Relaxed structures: Pt2CuGa

In Pt2CuGa, every Ga atom was replaced by Ge or In. Each began in the structure of Pt2CuGa, and the atoms and the lattice relaxed within its symmetry.

Pt2CuGa (Cmmm), relaxed in optPBE-vdW (VASP):
{"group": "Cmmm", "cell": {"a": 5.703, "b": 7.11, "c": 2.882}, "sites": [["Cu", "2c", 0, 0.5, 0.5], ["Ga", "2d", 0, 0, 0.5], ["Pt", "4e", 0.25, 0.25, 0]]}

Pt2CuGa (Cmmm), relaxed in optB86b-vdW (VASP):
{"group": "Cmmm", "cell": {"a": 5.64, "b": 7.032, "c": 2.851}, "sites": [["Cu", "2c", 0, 0.5, 0.5], ["Ga", "2d", 0, 0, 0.5], ["Pt", "4e", 0.25, 0.25, 0]]}

Pt2CuGa (Cmmm), relaxed in r2SCAN (our DFT code):
{"group": "Cmmm", "cell": {"a": 5.62, "b": 7.003, "c": 2.842}, "sites": [["Cu", "2c", 0, 0.5, 0.5], ["Ga", "2d", 0, 0, 0.5], ["Pt", "4e", 0.25, 0.25, 0]]}

Pt2CuGa (Cmmm), relaxed in rev-vdW-DF2 (CP2K):
{"group": "Cmmm", "cell": {"a": 5.647, "b": 7.114, "c": 2.857}, "sites": [["Cu", "2c", 0, 0.5, 0.5], ["Ga", "2d", 0, 0, 0.5], ["Pt", "4e", 0.25, 0.25, 0]]}

Pt2CuGe (Cmmm), unstable to distortion according to a learned potential, relaxed in r2SCAN (our DFT code):
{"group": "Cmmm", "cell": {"a": 5.597, "b": 7.028, "c": 2.907}, "sites": [["Cu", "2c", 0, 0.5, 0.5], ["Ge", "2d", 0, 0, 0.5], ["Pt", "4e", 0.25, 0.25, 0]]}

Pt2CuIn (Cmmm), relaxed in optPBE-vdW (VASP):
{"group": "Cmmm", "cell": {"a": 5.796, "b": 7.471, "c": 2.996}, "sites": [["Cu", "2c", 0, 0.5, 0.5], ["In", "2d", 0, 0, 0.5], ["Pt", "4e", 0.25, 0.25, 0]]}

Pt2CuIn (Cmmm), relaxed in optB86b-vdW (VASP):
{"group": "Cmmm", "cell": {"a": 5.727, "b": 7.4, "c": 2.957}, "sites": [["Cu", "2c", 0, 0.5, 0.5], ["In", "2d", 0, 0, 0.5], ["Pt", "4e", 0.25, 0.25, 0]]}

Pt2CuIn (Cmmm), relaxed in r2SCAN (our DFT code):
{"group": "Cmmm", "cell": {"a": 5.718, "b": 7.353, "c": 2.955}, "sites": [["Cu", "2c", 0, 0.5, 0.5], ["In", "2d", 0, 0, 0.5], ["Pt", "4e", 0.25, 0.25, 0]]}

Pt2CuIn (Cmmm), relaxed in rev-vdW-DF2 (CP2K):
{"group": "Cmmm", "cell": {"a": 5.733, "b": 7.496, "c": 2.963}, "sites": [["Cu", "2c", 0, 0.5, 0.5], ["In", "2d", 0, 0, 0.5], ["Pt", "4e", 0.25, 0.25, 0]]}
